Relaxed structures: BeCdSSe

Films of BeCdSSe with (11-20) faces were cut to different thicknesses. Each has the bulk's composition, and bare surfaces. Indices refer to the conventional cell of the ordered crystal (P3m1). The in-plane lattice was held at the bulk's, and all atoms relaxed.

BeCdSSe (P3m1), relaxed in HSE06:
{"group": "P3m1", "cell": {"a": 3.831, "c": 6.606}, "sites": [["Be", "1b", "1/3", "2/3", 0.9953], ["Cd", "1a", 0, 0, 0.5255], ["S", "1a", 0, 0, 0.9038], ["Se", "1b", "1/3", "2/3", 0.3274]]}

The (11-20) surface of BeCdSSe (P3m1), 5.7 Å film, relaxed in HSE06:
12
Lattice="6.6063 0 0 0 6.6348 0 0 0 16.7938" pbc="T T F"
Se 4.532 0.963 6.12
Cd 3.092 3.013 6.613
S 0.637 3.327 6.618
Be 6.451 1.479 7.006
S 0.695 0.146 8.397
Cd 3.366 0.174 8.397
Be 0.057 4.243 8.397
Se 4.404 4.41 8.397
Be 6.451 1.479 9.788
Cd 3.092 3.013 10.18
S 0.637 3.327 10.176
Se 4.532 0.963 10.673

The (11-20) surface of BeCdSSe (P3m1), 5.7 Å film, relaxed in PBEsol:
12
Lattice="6.5697 0 0 0 6.5709 0 0 0 16.7938" pbc="T T F"
Se 4.5 0.938 6.128
S 0.637 3.301 6.628
Cd 3.066 2.962 6.677
Be 6.409 1.46 7.022
S 0.694 0.09 8.397
Cd 3.331 0.187 8.397
Be 0.094 4.292 8.397
Se 4.393 4.392 8.397
Be 6.409 1.46 9.772
Cd 3.066 2.962 10.117
S 0.637 3.301 10.166
Se 4.5 0.938 10.666

The (11-20) surface of BeCdSSe (P3m1), 5.7 Å film, relaxed in r2SCAN:
12
Lattice="6.621 0 0 0 6.6335 0 0 0 16.7938" pbc="T T F"
Se 4.541 0.959 6.118
Cd 3.096 3.003 6.636
S 0.642 3.328 6.615
Be 6.466 1.476 6.997
S 0.698 0.14 8.397
Cd 3.364 0.184 8.397
Be 0.064 4.256 8.397
Se 4.416 4.421 8.397
Be 6.466 1.476 9.797
Cd 3.096 3.003 10.158
S 0.642 3.328 10.179
Se 4.541 0.959 10.676

The (11-20) surface of BeCdSSe (P3m1), 9.5 Å film, relaxed in HSE06:
20
Lattice="6.6063 0 0 0 6.6348 0 0 0 20.5876" pbc="T T F"
Se 4.586 0.957 6.007
Cd 3.11 2.946 6.59
S 0.669 3.255 6.815
Be 6.39 1.435 7.143
Cd 3.229 0.116 8.134
Se 4.416 4.447 8.234
S 0.654 0.048 8.489
Be 0.052 4.382 8.477
Be 0.043 1.125 10.294
Se 4.385 1.111 10.294
S 0.624 3.376 10.294
Cd 3.175 3.446 10.294
S 0.654 0.048 12.099
Be 0.052 4.382 12.111
Se 4.416 4.447 12.353
Cd 3.229 0.116 12.454
Be 6.39 1.435 13.444
S 0.669 3.255 13.772
Cd 3.11 2.946 13.998
Se 4.586 0.957 14.581

The (11-20) surface of BeCdSSe (P3m1), 9.5 Å film, relaxed in PBEsol:
20
Lattice="6.5697 0 0 0 6.5709 0 0 0 20.5876" pbc="T T F"
Se 4.551 0.932 6.023
Cd 3.068 2.877 6.679
S 0.653 3.238 6.824
Be 6.339 1.424 7.173
Cd 3.204 0.124 8.15
Se 4.401 4.413 8.247
S 0.66 0.035 8.503
Be 0.072 4.364 8.493
Be 0.063 1.131 10.294
Se 4.372 1.1 10.294
S 0.637 3.338 10.294
Cd 3.164 3.423 10.294
S 0.66 0.035 12.085
Be 0.072 4.364 12.094
Se 4.401 4.413 12.34
Cd 3.204 0.124 12.438
Be 6.339 1.424 13.415
S 0.653 3.238 13.764
Cd 3.068 2.877 13.908
Se 4.551 0.932 14.564

The (11-20) surface of BeCdSSe (P3m1), 9.5 Å film, relaxed in r2SCAN:
20
Lattice="6.621 0 0 0 6.6335 0 0 0 20.5876" pbc="T T F"
Se 4.597 0.953 6
Cd 3.113 2.928 6.618
S 0.673 3.257 6.807
Be 6.407 1.434 7.131
Cd 3.232 0.123 8.13
Se 4.426 4.453 8.237
S 0.658 0.048 8.484
Be 0.053 4.383 8.473
Be 0.042 1.124 10.294
Se 4.392 1.113 10.294
S 0.628 3.376 10.294
Cd 3.177 3.451 10.294
S 0.658 0.048 12.103
Be 0.053 4.383 12.115
Se 4.426 4.453 12.351
Cd 3.232 0.123 12.458
Be 6.407 1.434 13.457
S 0.673 3.257 13.781
Cd 3.113 2.928 13.97
Se 4.597 0.953 14.587

The (11-20) surface of BeCdSSe (P3m1), 13.3 Å film, relaxed in HSE06:
28
Lattice="6.6063 0 0 0 6.6348 0 0 0 24.3814" pbc="T T F"
Se 4.642 0.93 5.961
Cd 3.148 2.897 6.57
S 0.712 3.208 6.916
Be 6.399 1.394 7.193
Cd 3.213 0.068 8.038
Se 4.439 4.435 8.182
Be 0.062 4.376 8.547
S 0.666 0.014 8.554
Se 4.385 1.136 10.147
Cd 3.134 3.427 10.203
Be 0.01 1.135 10.376
S 0.607 3.368 10.404
S 0.595 0.067 12.191
Cd 3.129 0.143 12.191
Be 6.596 4.442 12.191
Se 4.376 4.499 12.191
Be 0.01 1.135 14.005
S 0.607 3.368 13.978
Se 4.385 1.136 14.235
Cd 3.134 3.427 14.178
S 0.666 0.014 15.827
Be 0.062 4.376 15.834
Se 4.439 4.435 16.2
Cd 3.213 0.068 16.344
Be 6.399 1.394 17.188
S 0.712 3.208 17.466
Cd 3.148 2.897 17.811
Se 4.642 0.93 18.42

The (11-20) surface of BeCdSSe (P3m1), 13.3 Å film, relaxed in PBEsol:
28
Lattice="6.5697 0 0 0 6.5709 0 0 0 24.3814" pbc="T T F"
Se 4.599 0.906 5.991
Cd 3.095 2.823 6.678
S 0.684 3.193 6.938
Be 6.335 1.383 7.241
Cd 3.179 0.071 8.065
Se 4.42 4.398 8.207
S 0.667 0.004 8.584
Be 0.075 4.353 8.582
Se 4.375 1.123 10.154
Cd 3.123 3.4 10.218
Be 0.035 1.135 10.388
S 0.619 3.331 10.418
S 0.609 0.06 12.191
Cd 3.119 0.151 12.191
Be 0.021 4.416 12.191
Se 4.371 4.459 12.191
Be 0.035 1.135 13.993
S 0.619 3.331 13.964
Se 4.375 1.123 14.228
Cd 3.123 3.4 14.163
S 0.667 0.004 15.797
Be 0.075 4.353 15.799
Se 4.42 4.398 16.174
Cd 3.179 0.071 16.317
Be 6.335 1.383 17.141
S 0.684 3.193 17.443
Cd 3.095 2.823 17.704
Se 4.599 0.906 18.39

The (11-20) surface of BeCdSSe (P3m1), 13.3 Å film, relaxed in r2SCAN:
28
Lattice="6.621 0 0 0 6.6335 0 0 0 24.3814" pbc="T T F"
Se 4.657 0.927 5.953
Cd 3.155 2.878 6.598
S 0.719 3.21 6.906
Be 6.419 1.392 7.179
Cd 3.216 0.074 8.03
Se 4.45 4.44 8.186
S 0.672 0.012 8.549
Be 0.064 4.377 8.541
Se 4.391 1.136 10.146
Cd 3.135 3.43 10.204
Be 0.007 1.135 10.376
S 0.608 3.367 10.403
S 0.596 0.066 12.191
Cd 3.128 0.147 12.191
Be 6.61 4.44 12.191
Se 4.385 4.501 12.191
Be 0.007 1.135 14.005
S 0.608 3.367 13.979
Se 4.391 1.136 14.236
Cd 3.135 3.43 14.178
S 0.672 0.012 15.833
Be 0.064 4.377 15.84
Se 4.45 4.44 16.196
Cd 3.216 0.074 16.351
Be 6.419 1.392 17.203
S 0.719 3.21 17.475
Cd 3.155 2.878 17.783
Se 4.657 0.927 18.428

The (11-20) surface of BeCdSSe (P3m1), 17.1 Å film, relaxed in HSE06:
36
Lattice="6.6063 0 0 0 6.6348 0 0 0 28.1751" pbc="T T F"
Se 4.684 0.904 5.944
Cd 3.181 2.86 6.565
S 0.749 3.171 6.963
Be 6.418 1.36 7.219
Cd 3.224 0.03 7.998
Se 4.469 4.414 8.16
Be 0.085 4.357 8.581
S 0.691 6.617 8.582
Se 4.406 1.127 10.086
Cd 3.137 3.404 10.164
Be 0.017 1.122 10.411
S 0.618 3.354 10.455
Cd 3.105 0.123 12.09
Se 4.374 4.501 12.135
S 0.585 0.067 12.245
Be 6.585 4.452 12.244
Se 4.359 1.179 14.088
Be 6.573 1.163 14.088
S 0.568 3.387 14.088
Cd 3.081 3.429 14.088
S 0.585 0.067 15.93
Be 6.585 4.452 15.931
Se 4.374 4.501 16.04
Cd 3.105 0.123 16.085
S 0.618 3.354 17.72
Be 0.017 1.122 17.764
Cd 3.137 3.404 18.012
Se 4.406 1.127 18.089
Be 0.085 4.357 19.595
S 0.691 6.617 19.593
Se 4.469 4.414 20.015
Cd 3.224 0.03 20.177
Be 6.418 1.36 20.956
S 0.749 3.171 21.213
Cd 3.181 2.86 21.61
Se 4.684 0.904 22.231

The (11-20) surface of BeCdSSe (P3m1), 17.1 Å film, relaxed in PBEsol:
36
Lattice="6.5697 0 0 0 6.5709 0 0 0 28.1751" pbc="T T F"
Se 4.633 0.88 5.989
Cd 3.118 2.782 6.691
S 0.71 3.156 7.004
Be 6.342 1.35 7.287
Cd 3.181 0.03 8.038
Se 4.444 4.376 8.199
Be 0.091 4.332 8.636
S 0.686 6.545 8.631
Se 4.396 1.115 10.102
Cd 3.123 3.376 10.193
Be 0.04 1.121 10.44
S 0.628 3.318 10.488
Cd 3.095 0.131 12.099
Se 4.368 4.461 12.149
S 0.598 0.061 12.262
Be 0.008 4.423 12.263
Se 4.353 1.167 14.088
Be 6.566 1.16 14.088
S 0.583 3.351 14.088
Cd 3.071 3.401 14.088
S 0.598 0.061 15.913
Be 0.008 4.423 15.913
Se 4.368 4.461 16.027
Cd 3.095 0.131 16.076
Be 0.04 1.121 17.735
S 0.628 3.318 17.687
Cd 3.123 3.376 17.982
Se 4.396 1.115 18.073
Be 0.091 4.332 19.539
S 0.686 6.545 19.544
Se 4.444 4.376 19.976
Cd 3.181 0.03 20.137
Be 6.342 1.35 20.889
S 0.71 3.156 21.171
Cd 3.118 2.782 21.485
Se 4.633 0.88 22.186

The (11-20) surface of BeCdSSe (P3m1), 17.1 Å film, relaxed in r2SCAN:
36
Lattice="6.621 0 0 0 6.6335 0 0 0 28.1751" pbc="T T F"
Se 4.703 0.901 5.935
Cd 3.191 2.84 6.591
S 0.758 3.174 6.954
Be 6.442 1.359 7.203
Cd 3.229 0.036 7.988
Se 4.482 4.42 8.162
Be 0.089 4.359 8.576
S 0.7 6.614 8.577
Se 4.413 1.127 10.085
Cd 3.139 3.406 10.16
Be 0.014 1.124 10.412
S 0.621 3.354 10.456
Cd 3.103 0.125 12.087
Se 4.379 4.501 12.135
S 0.584 0.067 12.245
Be 6.594 4.452 12.244
Se 4.362 1.178 14.088
Be 6.581 1.164 14.088
S 0.567 3.386 14.088
Cd 3.078 3.429 14.088
S 0.584 0.067 15.93
Be 6.594 4.452 15.932
Se 4.379 4.501 16.04
Cd 3.103 0.125 16.089
S 0.621 3.354 17.719
Be 0.014 1.124 17.763
Cd 3.139 3.406 18.015
Se 4.413 1.127 18.091
Be 0.089 4.359 19.599
S 0.7 6.614 19.598
Se 4.482 4.42 20.013
Cd 3.229 0.036 20.187
Be 6.442 1.359 20.972
S 0.758 3.174 21.221
Cd 3.191 2.84 21.584
Se 4.703 0.901 22.241
